Computed properties of BaFeRhAs2 (I-4m2)

The starting structure is a calculated one, made by putting other elements into a structure from the Materials Project or the Crystallography Open Database and relaxing it with the learned potential PET-OMat.

How was it computed?
We optimised the atoms and lattice with plane-wave r2SCAN in our DFT code, keeping the symmetry. We then ran the hybrid HSE06 (our DFT code) and PBEsol+SOC (VASP) on the result. For comparison we relaxed it with PBEsol (our DFT code).

Computing times, on virtual CPUs of a shared AMD EPYC server
Method | k-points | One run
r2SCAN (our DFT code) | 9×9×9 | 67 s on 1 CPU
r2SCAN (VASP) | 9×9×9 | not given
PBEsol (our DFT code) | 9×9×9 | 46 s on 1 CPU
PBEsol+SOC (VASP) | 9×9×9 | not given
mTASK (VASP) | 9×9×9 | not given
r2SCAN+rVV10 (our DFT code) | 9×9×9 | 41 s on 1 CPU
HSE06 (our DFT code) | 9×9×9 | 68 s on 8 CPUs
HSE12 (our DFT code) | 9×9×9 | 81 s on 8 CPUs
PBEsol+DMFT (w2dynamics) | 10×10×10 | not given
One run is the wall time to compute the 5-atom cell from scratch, at fixed geometry with those k-points, plus any analysis of its bands, orbitals and charges, which differs between methods. DMFT's k-points and times are for primitive cells, which can have fewer atoms, and one run covers its bands and all the iterations of its loop.

The properties listed below are for a state with no moment on Fe. HSE06 tends to make a metal's bands too wide and its moments too large, so a GGA is often nearer to measurement. The density of states is a broadened average over interpolated bands, and can be 20% or more from the value at the Fermi level itself.

What does the calculation predict?
Property | Method and value
Formation energy (eV/atom) | r2SCAN gives −0.692, PBEsol gives −0.722
Volume per atom (Å³) | r2SCAN gives 20.58, PBEsol gives 19.87
Bulk modulus (GPa) | PBEsol gives 86
Density of states at E_F (states/eV per atom) | r2SCAN gives 0.45, HSE06 gives 0.32, PBEsol gives 0.54, PBEsol+SOC gives 0.55
Shear modulus (GPa) | PBEsol gives 47
Debye temperature from elasticity (K) | PBEsol gives 306
Highest phonon at Γ (cm⁻¹) | PBEsol gives 291

It has no band gap in r2SCAN. It has none in HSE06 or HSE12 either. The machine-learned potential SevenNet-0 disagrees on the shear modulus, giving 21 GPa. Dynamical mean-field theory (PBEsol+DMFT in w2dynamics; U = 6.6 eV and J = 0.82 eV on Fe d; U = 4.5 eV and J = 0.67 eV on Rh d; a static U of 2 eV on As p) describes the paramagnet at 600 K. Such results depend on U and J, and some true Mott insulators stay metals. The paramagnet is a Fermi liquid. It has a mass enhancement of 1.4 and no large unscreened d moment.

What is known of its stability?
At 0 K, PBEsol finds no imaginary vibration at the zone centre.

Where are the atoms?
The crystal is tetragonal (I-4m2). Its primitive cell in POSCAR format:
BaFeRhAs2
1.0
-4.0072 0 0
0 -4.0072 0
2.0036 2.0036 6.4078
Fe As Rh Ba
1 2 1 1
Direct
0.75 0.25 0.5
0.3495 0.3495 0.6991
0.6505 0.6505 0.3009
0.25 0.75 0.5
0 0 0